Fe4IrAl5 (P4/mmm)

The starting structure is a calculated one from the Alexandria database (agm003647004).

Method
We optimised the atoms and lattice with plane-wave PBEsol, keeping the symmetry. We then ran the hybrid HSE06 on the result. For comparison we relaxed it with the machine-learned potential MACE-MPA-0 and r2SCAN.

Computing times, on virtual CPUs of a shared AMD EPYC server
Method | k-points | One run
PBEsol | 11×11×2 | 58 s on 1 CPU
r2SCAN | 11×11×2 | 40 s on 1 CPU
HSE06 | 10×10×2 | 45 s on 6 CPUs
HISS | 10×10×2 | 51 s on 6 CPUs
MACE-MPA-0 | n/a | under 1 s on 1 CPU
PBEsol+DMFT (w2dynamics) | 12×12×2 | not given
One run is the wall time to compute the 10-atom cell from scratch, at fixed geometry with those k-points, plus any analysis of its bands, orbitals and charges, which differs between methods. DMFT's k-points and times are for primitive cells, which can have fewer atoms, and one run covers its bands and all the iterations of its loop.

HSE06 tends to make a metal's bands too wide and its moments too large, so a GGA is often nearer to measurement. The density of states is a broadened average over interpolated bands, and can be 20% or more from the value at the Fermi level itself. Bulk Fe4IrAl5 was computed with parallel spins. At its relaxed geometry under PBEsol, one antiparallel start ends within 15 meV per magnetic atom, so the true order is left open. A review of the runs doubts the spin moment per atom, density of states and formation energy from HSE06 and HISS, as the run may have ended in a false, metastable or unconverged electronic or spin state.

Structure
The crystal is tetragonal (P4/mmm). Its primitive cell in POSCAR format:
Fe4IrAl5
1.0
2.8825 0 0
0 2.8825 0
0 0 14.3079
Al Fe Ir
5 4 1
Direct
0.5 0.5 0.5
0.5 0.5 0.11
0.5 0.5 0.89
0.5 0.5 0.3036
0.5 0.5 0.6964
0 0 0.2071
0 0 0.7929
0 0 0.4016
0 0 0.5984
0 0 0

Properties
Property | Method and value
Formation energy (eV/atom) | PBEsol gives −0.474, MACE-MPA-0 gives −0.456
Spin moment per atom (μB) | PBEsol gives 0.25, HSE06 gives 0.55, r2SCAN gives 0.68
Volume per atom (Å³) | PBEsol gives 11.89, MACE-MPA-0 gives 12.13
Bulk modulus (GPa) | PBEsol gives 201, MACE-MPA-0 gives 153
Density of states at E_F (states/eV per atom) | PBEsol gives 0.89, HSE06 gives 0.25, r2SCAN gives 0.58
Shear modulus (GPa) | PBEsol gives 117, MACE-MPA-0 gives 100

It has no band gap in PBEsol, and the states at the Fermi level are mainly Fe d. It has none in HSE06 or HISS either. Dynamical mean-field theory (PBEsol+DMFT in w2dynamics; U = 6.6 eV and J = 0.82 eV on Fe d) describes the paramagnet at 600 K. Such results depend on U and J. The paramagnet is a Fermi liquid. It has a mass enhancement of 1.7 and no large unscreened d moment.

Stability
At 0 K, PBEsol finds no imaginary vibration at the zone centre, though r2SCAN finds almost no stiffness against one strain.